Relaxed structures: Co

Films of Co with (111) faces were cut to different thicknesses. Each has the bulk's composition, and bare surfaces. The in-plane lattice was held at the bulk's, and all atoms relaxed.

The (111) surface of Co (Fm-3m), 18.3 Å film, spin-polarized, relaxed in PBE (VASP):
9
Lattice="2.4876 0 0 -1.2438 2.1544 0 0 0 29.2588" pbc="T T F"
Co 1.244 0.718 6.553
Co 0 1.436 8.516
Co 0 0 10.581
Co 1.244 0.718 12.597
Co 0 1.436 14.629
Co 0 0 16.662
Co 1.244 0.718 18.678
Co 0 1.436 20.743
Co 0 0 22.706
